Crystal record: LiRuS3 (R-3)

This crystal was built from LiRuO3 (R-3) by replacing O by S.

Method
r2SCAN: meta-GGA DFT (VASP), gave the structure
PBEsol: plane-wave DFT (VASP), relaxed for itself
SevenNet-l3i5: machine-learned potential, relaxed for itself
vdW-DF3-opt2: plane-wave DFT (Quantum ESPRESSO), relaxed for itself

Computing times, on virtual CPUs of a shared Intel Xeon server
Method | k-points | One run
r2SCAN (VASP) | 6×6×6 | not given
PBEsol (VASP) | 6×6×6 | not given
vdW-DF3-opt2 (Quantum ESPRESSO) | 6×6×6 | 1.8 min on 6 CPUs
r2SCAN+rVV10 (VASP) | 6×6×6 | not given
HSE06 (VASP) | 6×6×6 | not given
HSE03 (VASP) | 4×4×4 | not given
SevenNet-l3i5 | n/a | under 1 s on 1 CPU
PBEsol+DMFT (w2dynamics) | 6×6×6 | not given
One run is the wall time to compute the 10-atom cell from scratch, at fixed geometry with those k-points, plus any analysis of its bands, orbitals and charges, which differs between methods. HSE06 (VASP) takes its exact exchange from every second k-point along each axis. DMFT's k-points and times are for primitive cells, which can have fewer atoms, and one run covers its bands and all the iterations of its loop.

The formation energy's elemental references include the S8 molecule. vdW-DF3-opt2 is a nonlocal van der Waals functional of the third generation, whose exchange and kernel were fitted together to molecular dimers.

Structure
{"space_group": "R-3 (No. 148, hexagonal axes)", "abc_angstrom": [6.26, 6.26, 15.28], "angles": [90, 90, 120], "sites": [["Li", "6c", 0, 0, 0.1344], ["S", "18f", 0.0027, 0.3852, 0.0841], ["Ru", "6c", 0, 0, 0.331]]}

Stability
At 0 K, SevenNet-l3i5 finds no imaginary vibration in a supercell of 80 atoms.

Properties
Formation energy (eV/atom): r2SCAN gives −0.549, PBEsol gives −0.505, SevenNet-l3i5 gives −0.474
Volume per atom (Å³): r2SCAN gives 17.29, PBEsol gives 16.48, SevenNet-l3i5 gives 16.97, vdW-DF3-opt2 gives 16.89
Bulk modulus (GPa): SevenNet-l3i5 gives 47

It has no band gap in r2SCAN. It has none in HSE06 either. Dynamical mean-field theory (PBEsol+DMFT in w2dynamics; U = 4.8 eV and J = 0.62 eV on Ru d; a static U of 3 eV on S p) describes the paramagnet at 600 K. Such results depend on U and J, and some true Mott insulators stay metals. The paramagnet is a Fermi liquid. It has a mass enhancement of 1.1 and no large unscreened d moment.